Relaxed structures: V2Fe3Si

Films of V2Fe3Si with (10-10) faces were cut to different thicknesses. Each has the bulk's composition, and bare surfaces. Indices refer to the conventional cell of the ordered crystal (P63/mmc). The in-plane lattice was held at the bulk's, and all atoms relaxed.

The (10-10) surface of V2Fe3Si (P63/mmc), 4.0 Å film, spin-polarized, relaxed in r2SCAN (doubtful):
12
Lattice="4.6555 0 0 0 7.6219 0 0 0 15.7653" pbc="T T F"
Fe 2.328 1.905 6.258
V 0 0.47 6.873
V 0 3.341 6.873
Fe 1.112 5.716 7.232
Fe 3.543 5.716 7.232
Si 2.328 0 7.883
Si 2.328 3.811 7.883
Fe 1.112 1.905 8.534
Fe 3.543 1.905 8.534
V 0 4.281 8.892
V 0 7.152 8.892
Fe 2.328 5.716 9.508

The (10-10) surface of V2Fe3Si (P63/mmc), 4.0 Å film, spin-polarized, relaxed in PBEsol:
12
Lattice="4.6288 0 0 0 7.4356 0 0 0 15.7653" pbc="T T F"
Fe 2.314 1.859 6.4
V 0 0.463 6.905
V 0 3.254 6.905
Fe 1.124 5.577 7.185
Fe 3.505 5.577 7.185
Si 2.314 0 7.883
Si 2.314 3.718 7.883
Fe 1.124 1.859 8.581
Fe 3.505 1.859 8.581
V 0 4.181 8.86
V 0 6.972 8.86
Fe 2.314 5.577 9.365

The (10-10) surface of V2Fe3Si (P63/mmc), 8.0 Å film, spin-polarized, relaxed in r2SCAN (doubtful):
24
Lattice="4.6555 0 0 0 7.6219 0 0 0 19.774" pbc="T T F"
Fe 2.328 1.905 6.317
V 0 0.432 6.692
V 0 3.379 6.692
Fe 1.116 5.716 7.098
Fe 3.54 5.716 7.098
Si 2.328 3.829 7.914
Si 2.328 7.604 7.914
Fe 1.138 1.905 8.51
Fe 3.517 1.905 8.51
V 0 4.303 9.268
Fe 2.328 5.716 9.256
V 0 7.13 9.268
V 2.328 0.492 10.506
Fe 0 1.905 10.518
V 2.328 3.319 10.506
Fe 1.189 5.716 11.264
Fe 3.466 5.716 11.264
Si 0 0.018 11.86
Si 0 3.793 11.86
Fe 1.212 1.905 12.676
Fe 3.444 1.905 12.676
V 2.328 4.243 13.082
V 2.328 7.19 13.082
Fe 0 5.716 13.456

The (10-10) surface of V2Fe3Si (P63/mmc), 8.0 Å film, spin-polarized, relaxed in PBEsol (doubtful):
24
Lattice="4.6288 0 0 0 7.4356 0 0 0 19.774" pbc="T T F"
Fe 2.314 1.859 6.412
V 0 0.391 6.877
V 0 3.327 6.877
Fe 1.101 5.577 7.219
Fe 3.528 5.577 7.219
Si 2.314 3.75 7.924
Si 2.314 7.404 7.924
Fe 1.132 1.859 8.5
Fe 3.497 1.859 8.5
V 0 4.206 9.247
V 0 6.947 9.247
Fe 2.314 5.577 9.308
V 2.314 0.488 10.527
Fe 0 1.859 10.466
V 2.314 3.229 10.527
Fe 1.182 5.577 11.274
Fe 3.446 5.577 11.274
Si 0 0.032 11.85
Si 0 3.686 11.85
Fe 1.214 1.859 12.555
Fe 3.415 1.859 12.555
V 2.314 4.109 12.897
V 2.314 7.044 12.897
Fe 0 5.577 13.362

The (10-10) surface of V2Fe3Si (P63/mmc), 12.0 Å film, spin-polarized, relaxed in r2SCAN (doubtful):
36
Lattice="4.6555 0 0 0 7.6219 0 0 0 23.7826" pbc="T T F"
Fe 2.328 1.905 6.326
V 0 0.428 6.698
V 0 3.383 6.698
Fe 1.119 5.716 7.081
Fe 3.537 5.716 7.081
Si 2.328 3.827 7.913
Si 2.328 7.606 7.913
Fe 1.141 1.905 8.507
Fe 3.514 1.905 8.507
Fe 2.328 5.716 9.226
V 0 4.32 9.265
V 0 7.113 9.265
V 2.328 0.48 10.545
Fe 0 1.905 10.493
V 2.328 3.331 10.545
Fe 1.2 5.716 11.214
Fe 3.455 5.716 11.214
Si 0 0 11.891
Si 0 3.811 11.891
Fe 1.2 1.905 12.569
Fe 3.455 1.905 12.569
V 2.328 4.291 13.237
V 2.328 7.142 13.237
Fe 0 5.716 13.289
V 0 0.509 14.518
V 0 3.302 14.518
Fe 2.328 1.905 14.556
Fe 1.141 5.716 15.275
Fe 3.514 5.716 15.275
Si 2.328 0.016 15.87
Si 2.328 3.795 15.87
Fe 1.119 1.905 16.702
Fe 3.537 1.905 16.702
V 0 4.239 17.084
V 0 7.194 17.084
Fe 2.328 5.716 17.457

The (10-10) surface of V2Fe3Si (P63/mmc), 12.0 Å film, spin-polarized, relaxed in PBEsol (doubtful):
36
Lattice="4.6288 0 0 0 7.4356 0 0 0 23.7826" pbc="T T F"
Fe 2.314 1.859 6.407
V 0 0.416 6.875
V 0 3.302 6.875
Fe 1.098 5.577 7.203
Fe 3.531 5.577 7.203
Si 2.314 3.737 7.914
Si 2.314 7.417 7.914
Fe 1.134 1.859 8.531
Fe 3.495 1.859 8.531
V 0 4.202 9.266
Fe 2.314 5.577 9.269
V 0 6.951 9.266
Fe 0 1.859 10.478
V 2.314 0.492 10.57
V 2.314 3.225 10.57
Fe 1.203 5.577 11.222
Fe 3.426 5.577 11.222
Si 0 0 11.891
Si 0 3.718 11.891
Fe 1.203 1.859 12.561
Fe 3.426 1.859 12.561
V 2.314 4.21 13.213
V 2.314 6.943 13.213
Fe 0 5.577 13.304
V 0 0.485 14.517
Fe 2.314 1.859 14.513
V 0 3.233 14.517
Fe 1.134 5.577 15.252
Fe 3.495 5.577 15.252
Si 2.314 0.019 15.869
Si 2.314 3.699 15.869
Fe 1.098 1.859 16.58
Fe 3.531 1.859 16.58
V 0 4.133 16.908
V 0 7.02 16.908
Fe 2.314 5.577 17.376
